Relaxed structures: BaSr3Zr4O12

One point defect at a time was put into BaSr3Zr4O12: O vacancy (site 1 of 8); O vacancy (site 3 of 8); Sr vacancy (site 1 of 3). The perfect cell has 40 atoms. Its lattice was held, and the atoms relaxed.

BaSr3Zr4O12 (Pm), relaxed in r2SCAN+rVV10:
{"group": "Pm", "cell": {"a": 5.83, "b": 8.239, "c": 5.848, "beta": 90.17}, "sites": [["Ba", "1a", 0.0005, 0, 0.0011], ["O", "1a", 0.5446, 0, 0.0364], ["O", "1a", 0.9273, 0, 0.5099], ["O", "1b", 0.0652, 0.5, 0.5084], ["O", "1b", 0.4223, 0.5, 0.9848], ["O", "2c", 0.2222, 0.2292, 0.2379], ["O", "2c", 0.2814, 0.2121, 0.7276], ["O", "2c", 0.7208, 0.2912, 0.2885], ["O", "2c", 0.7774, 0.2869, 0.7934], ["Sr", "1a", 0.4899, 0, 0.4867], ["Sr", "1b", 0.4985, 0.5, 0.5339], ["Sr", "1b", 0.9909, 0.5, 0.0416], ["Zr", "2c", 0.4956, 0.2531, 0.0114], ["Zr", "2c", 0.9966, 0.2524, 0.5155]]}

A neutral O vacancy (site 1 of 8) in BaSr3Zr4O12 (Pm), 40-atom cell, relaxed in r2SCAN:
39
Lattice="-5.8333 0 -5.8548 5.8494 0 -5.8687 -5.8413 -8.2573 0.007" pbc="T T T"
O -4.505 -5.875 -10.483
O -1.614 -1.775 -10.143
Sr -2.899 -4.138 -8.992
Zr -5.818 -6.176 -8.881
Zr 0.023 -2.081 -8.888
O 0.419 0 -8.87
O -0.358 -4.13 -8.815
Sr -2.843 0 -8.75
O -4.208 -5.9 -7.52
O -4.214 -2.416 -7.529
O 1.634 -2.357 -7.527
O -7.144 -6.372 -7.263
O -1.32 -6.382 -7.268
O -1.303 -1.886 -7.27
Sr -5.778 -4.136 -6.091
Sr 0.064 -4.121 -6.098
O -3.178 0 -6.044
Zr -8.731 -6.176 -5.925
Zr -2.885 -6.145 -5.932
Zr -2.889 -2.082 -5.932
Zr 2.957 -2.112 -5.939
Ba 0.004 0 -5.876
Ba 5.828 0 -5.879
O -8.283 -4.138 -5.754
O -2.441 -4.119 -5.761
O -4.516 -5.893 -4.631
O -4.514 -2.383 -4.621
O 1.325 -2.364 -4.637
O -7.457 -6.491 -4.27
O -1.622 -6.482 -4.282
O -1.616 -1.766 -4.277
Sr -2.908 -4.119 -3.13
Zr -5.817 -6.177 -3.012
O -0.366 -4.128 -2.953
Zr 0.025 -2.08 -3.019
O 0.424 0 -2.976
Sr -2.861 0 -2.911
O -4.222 -5.841 -1.667
O -1.328 -1.875 -1.407

A neutral O vacancy (site 1 of 8) in BaSr3Zr4O12 (Pm), 40-atom cell, relaxed in PBEsol:
39
Lattice="-5.7982 0 -5.8248 5.817 0 -5.8414 -5.8076 -8.2101 0.0083" pbc="T T T"
O -4.487 -5.818 -10.442
O -1.611 -1.749 -10.086
Sr -2.888 -4.117 -8.963
Zr -5.785 -6.143 -8.84
O -0.375 -4.106 -8.751
Zr 0.022 -2.067 -8.848
O 0.443 0 -8.834
Sr -2.825 0 -8.703
O -4.171 -5.86 -7.492
O -4.178 -2.423 -7.501
O 1.636 -2.351 -7.5
O -7.091 -6.353 -7.215
O -1.305 -6.368 -7.224
O -1.283 -1.857 -7.224
Sr -5.739 -4.115 -6.082
Sr 0.069 -4.096 -6.09
O -3.182 0 -6.023
Zr -8.682 -6.144 -5.896
Zr -2.867 -6.1 -5.904
Zr -2.874 -2.066 -5.904
Zr 2.941 -2.111 -5.912
Ba -0.002 0 -5.835
Ba 5.786 0 -5.84
O -8.206 -4.114 -5.708
O -2.398 -4.096 -5.716
O -4.499 -5.845 -4.618
O -4.496 -2.392 -4.609
O 1.308 -2.365 -4.627
O -1.621 -6.461 -4.253
O -7.422 -6.473 -4.239
O -1.614 -1.737 -4.247
Sr -2.897 -4.093 -3.13
Zr -5.784 -6.143 -2.997
Zr 0.024 -2.067 -3.005
O 0.443 0 -2.963
O -0.384 -4.104 -2.918
Sr -2.839 0 -2.875
O -4.187 -5.787 -1.668
O -1.314 -1.842 -1.391

A neutral O vacancy (site 1 of 8) in BaSr3Zr4O12 (Pm), 40-atom cell, relaxed in r2SCAN+rVV10:
39
Lattice="-5.8209 0 -5.8396 5.839 0 -5.8556 -5.8299 -8.2388 0.008" pbc="T T T"
O -4.499 -5.858 -10.462
O -1.614 -1.766 -10.115
Sr -2.892 -4.129 -8.969
Zr -5.805 -6.163 -8.859
Zr 0.025 -2.076 -8.867
O -0.36 -4.12 -8.795
O 0.424 0 -8.849
Sr -2.835 0 -8.719
O -4.195 -5.886 -7.507
O -4.201 -2.414 -7.514
O 1.635 -2.353 -7.515
O -7.126 -6.357 -7.241
O -1.313 -6.37 -7.248
O -1.296 -1.881 -7.249
Sr -5.766 -4.127 -6.077
Sr 0.064 -4.112 -6.085
O -3.172 0 -6.029
Zr -8.712 -6.159 -5.909
Zr -2.878 -6.137 -5.916
Zr -2.882 -2.079 -5.917
Zr 2.952 -2.102 -5.924
Ba 0.004 0 -5.86
Ba 5.821 0 -5.864
O -8.262 -4.126 -5.737
O -2.432 -4.113 -5.745
O -4.511 -5.878 -4.624
O -4.508 -2.381 -4.615
O 1.319 -2.361 -4.632
O -7.446 -6.48 -4.256
O -1.623 -6.473 -4.267
O -1.616 -1.759 -4.264
Sr -2.901 -4.11 -3.121
Zr -5.804 -6.164 -3.004
Zr 0.026 -2.075 -3.012
O 0.428 0 -2.967
O -0.369 -4.118 -2.947
Sr -2.856 0 -2.902
O -4.21 -5.825 -1.666
O -1.322 -1.869 -1.4

A neutral O vacancy (site 3 of 8) in BaSr3Zr4O12 (Pm), 40-atom cell, relaxed in r2SCAN:
39
Lattice="-5.8333 0 -5.8548 5.8494 0 -5.8687 -5.8413 -8.2573 0.007" pbc="T T T"
O -4.511 -5.926 -10.5
O -1.619 -1.8 -10.119
Sr -2.935 -4.129 -9.004
Zr -5.816 -6.178 -8.874
Zr 0.032 -2.099 -8.88
O -5.408 -8.255 -8.832
Sr -2.867 -8.246 -8.731
Sr -2.867 -0.011 -8.731
O 1.637 -2.384 -7.557
O -4.198 -5.857 -7.544
O -4.198 -2.4 -7.544
O -1.273 -6.274 -7.264
O -1.273 -1.984 -7.264
O -7.12 -6.348 -7.247
O -3.137 -8.253 -6.093
Sr -5.786 -4.129 -6.087
O -3.137 -0.005 -6.093
Sr 0.053 -4.129 -6.041
Zr -8.729 -6.168 -5.929
Zr -2.891 -6.158 -5.923
Zr -2.891 -2.099 -5.923
Zr 2.954 -2.089 -5.943
Ba 0.008 -0.005 -5.876
O -8.341 -4.129 -5.801
O -2.489 -4.129 -5.713
O -4.534 -5.929 -4.642
O -4.534 -2.329 -4.642
O 1.322 -2.332 -4.645
O -7.469 -6.457 -4.251
O -1.627 -6.522 -4.273
O -1.627 -1.735 -4.273
Sr -2.922 -4.129 -3.104
Zr -5.817 -6.158 -3.012
O -0.355 -4.129 -3.026
Zr 0.017 -2.079 -3.019
O 0.425 -0.002 -2.977
O -4.213 -5.874 -1.688
O -1.287 -1.91 -1.392
Ba -5.841 -8.252 -0.007

A neutral O vacancy (site 3 of 8) in BaSr3Zr4O12 (Pm), 40-atom cell, relaxed in PBEsol:
39
Lattice="-5.7982 0 -5.8248 5.817 0 -5.8414 -5.8076 -8.2101 0.0083" pbc="T T T"
O -4.492 -5.865 -10.454
O -1.614 -1.773 -10.063
Sr -2.923 -4.105 -8.975
Zr -5.783 -6.139 -8.829
Zr 0.034 -2.07 -8.839
O 0.464 0.001 -8.805
Sr -2.84 -8.199 -8.668
Sr -2.84 -0.012 -8.668
O -4.166 -5.809 -7.512
O -4.166 -2.401 -7.512
O 1.632 -2.384 -7.526
O -7.073 -6.349 -7.203
O -1.258 -6.258 -7.224
O -1.258 -1.952 -7.224
O -3.142 -8.205 -6.064
Sr -5.749 -4.105 -6.061
O -3.142 -0.005 -6.064
Sr 0.058 -4.105 -6.041
Zr -8.68 -6.133 -5.899
Zr -2.876 -6.122 -5.893
Zr -2.876 -2.088 -5.893
Zr 2.936 -2.077 -5.916
Ba 0.007 -8.202 -5.837
O -8.261 -4.105 -5.768
Ba 0.007 -0.008 -5.837
O -2.443 -4.105 -5.675
O -4.514 -5.873 -4.624
O -4.514 -2.337 -4.624
O 1.307 -2.345 -4.63
O -1.62 -6.508 -4.247
O -7.431 -6.437 -4.221
O -1.62 -1.702 -4.247
Sr -2.929 -4.105 -3.103
Zr -5.783 -6.14 -2.998
O -0.386 -4.105 -2.976
Zr 0.015 -2.071 -3.005
O 0.455 -0.001 -2.972
O -4.184 -5.826 -1.684
O -1.275 -1.862 -1.379

A neutral O vacancy (site 3 of 8) in BaSr3Zr4O12 (Pm), 40-atom cell, relaxed in r2SCAN+rVV10:
39
Lattice="-5.8209 0 -5.8396 5.839 0 -5.8556 -5.8299 -8.2388 0.008" pbc="T T T"
O -4.504 -5.911 -10.477
O -1.619 -1.794 -10.091
Sr -2.929 -4.119 -8.984
Zr -5.802 -6.167 -8.852
Zr 0.033 -2.1 -8.86
O 0.436 0 -8.817
Sr -2.86 -8.226 -8.707
Sr -2.86 -0.013 -8.707
O -4.185 -5.842 -7.529
O -4.185 -2.397 -7.529
O 1.638 -2.382 -7.543
O -7.102 -6.333 -7.225
O -1.267 -6.259 -7.242
O -1.267 -1.98 -7.242
O -3.132 -8.234 -6.079
Sr -5.774 -4.119 -6.078
O -3.132 -0.005 -6.079
Sr 0.053 -4.119 -6.024
Zr -8.711 -6.155 -5.913
Zr -2.885 -6.144 -5.908
Zr -2.885 -2.095 -5.908
Zr 2.949 -2.084 -5.929
Ba 0.009 -0.005 -5.861
O -8.321 -4.119 -5.785
O -2.477 -4.119 -5.693
O -4.53 -5.912 -4.635
O -4.53 -2.327 -4.635
O 1.317 -2.328 -4.638
O -1.627 -6.512 -4.258
O -1.627 -1.727 -4.258
O -7.458 -6.445 -4.235
Sr -2.911 -4.119 -3.094
Zr -5.806 -6.139 -3.004
O -0.355 -4.119 -3.022
Zr 0.019 -2.072 -3.012
O 0.427 0 -2.969
O -4.201 -5.857 -1.687
O -1.281 -1.906 -1.385
Ba -5.83 -8.234 -0.005

A neutral Sr vacancy (site 1 of 3) in BaSr3Zr4O12 (Pm), 40-atom cell, spin-polarized, relaxed in r2SCAN:
39
Lattice="-5.8333 0 -5.8548 5.8494 0 -5.8687 -5.8413 -8.2573 0.007" pbc="T T T"
O -4.541 -6.068 -10.524
O -1.593 -1.877 -10.166
Zr -5.759 -6.179 -8.857
Sr -2.835 -4.06 -8.935
Zr 0.083 -2.078 -8.864
O -0.03 0 -8.742
O -4.279 -5.782 -7.47
O 1.562 -2.475 -7.477
O -4.205 -2.416 -7.546
O -7.159 -6.076 -7.287
O -1.318 -2.181 -7.294
O -1.234 -6.089 -7.205
O -3.026 0 -6.283
Zr -2.9 -6.178 -5.985
Zr 2.942 -2.079 -5.992
Zr -8.749 -6.193 -5.916
Sr -5.825 -4.154 -5.926
Sr 0.016 -4.103 -5.933
Zr -2.908 -2.065 -5.923
Ba -0.03 0 -5.879
O 2.81 0 -5.871
O -8.493 -4.126 -5.656
O -2.651 -4.131 -5.663
O -4.549 -2.189 -4.662
O -4.463 -6.054 -4.579
O 1.378 -2.203 -4.586
O -7.314 -6.382 -4.428
O -1.472 -1.876 -4.435
O -1.601 -6.38 -4.304
O -6.102 -4.127 -3.224
O -0.261 -4.131 -3.231
Sr -2.843 -4.197 -3.073
Zr -5.835 -6.195 -2.987
Zr 0.007 -2.062 -2.994
Sr 2.969 0 -3.027
O 0.379 0 -2.886
O -4.213 -5.842 -1.684
O -1.242 -2.169 -1.343
Ba -0.014 0 -0.042

A neutral Sr vacancy (site 1 of 3) in BaSr3Zr4O12 (Pm), 40-atom cell, spin-polarized, relaxed in PBEsol:
39
Lattice="-5.7982 0 -5.8248 5.817 0 -5.8414 -5.8076 -8.2101 0.0083" pbc="T T T"
O -4.506 -5.904 -10.464
O -1.6 -1.874 -10.096
Sr -2.868 -4.041 -8.959
O -0.341 -4.107 -8.881
Zr -5.729 -6.141 -8.821
Zr 0.078 -2.069 -8.829
Sr -2.798 0 -8.795
O 0.048 0 -8.782
O -4.16 -2.412 -7.523
O -4.244 -5.746 -7.439
O 1.563 -2.464 -7.447
O -7.1 -6.198 -7.23
O -1.293 -2.012 -7.238
O -1.192 -6.185 -7.133
O -3.106 0 -6.192
Zr -2.88 -6.152 -5.956
Sr -5.796 -4.13 -5.98
Sr 0.011 -4.08 -5.989
Zr 2.928 -2.058 -5.964
Zr -8.7 -6.153 -5.89
Zr -2.892 -2.057 -5.898
Ba -0.025 0 -5.84
O 2.707 0 -5.771
O -8.343 -4.103 -5.708
O -2.535 -4.108 -5.717
O -4.445 -5.883 -4.561
O -4.515 -2.306 -4.631
O 1.363 -2.327 -4.569
O -7.274 -6.347 -4.4
O -1.466 -1.863 -4.408
O -1.609 -6.336 -4.263
Sr -2.877 -4.169 -3.126
Zr -5.802 -6.165 -2.976
O -0.35 -4.103 -3.047
Zr 0.006 -2.045 -2.984
O 0.444 0 -2.946
O -4.169 -5.798 -1.69
O -1.201 -2.025 -1.3
Ba -0.01 0 -0.019

A neutral Sr vacancy (site 1 of 3) in BaSr3Zr4O12 (Pm), 40-atom cell, spin-polarized, relaxed in r2SCAN+rVV10:
39
Lattice="-5.8209 0 -5.8396 5.839 0 -5.8556 -5.8299 -8.2388 0.008" pbc="T T T"
O -4.535 -6.059 -10.503
O -1.592 -1.869 -10.137
Sr -2.826 -4.054 -8.911
Zr -5.745 -6.165 -8.834
Zr 0.085 -2.074 -8.842
O -0.028 0 -8.712
O -4.265 -5.756 -7.456
O 1.565 -2.482 -7.464
O -4.194 -2.417 -7.53
O -7.139 -6.053 -7.264
O -1.309 -2.185 -7.272
O -1.226 -6.068 -7.183
O -3.02 0 -6.28
Zr -2.893 -6.164 -5.972
Zr 2.937 -2.075 -5.98
Zr -8.731 -6.18 -5.9
Sr -5.81 -4.143 -5.911
Sr 0.02 -4.095 -5.918
Zr -2.902 -2.059 -5.908
Ba -0.03 0 -5.865
O 2.804 0 -5.863
O -8.474 -4.118 -5.633
O -2.644 -4.121 -5.641
O -4.544 -2.18 -4.655
O -4.459 -6.045 -4.572
O 1.371 -2.194 -4.58
O -7.307 -6.381 -4.408
O -1.477 -1.858 -4.416
O -1.601 -6.369 -4.29
O -6.091 -4.118 -3.228
O -0.261 -4.12 -3.236
Sr -2.835 -4.185 -3.063
Zr -5.823 -6.182 -2.978
Zr 0.007 -2.057 -2.986
Sr 2.962 0 -3.023
O 0.385 0 -2.871
O -4.203 -5.822 -1.682
O -1.236 -2.171 -1.336
Ba -0.015 0 -0.041
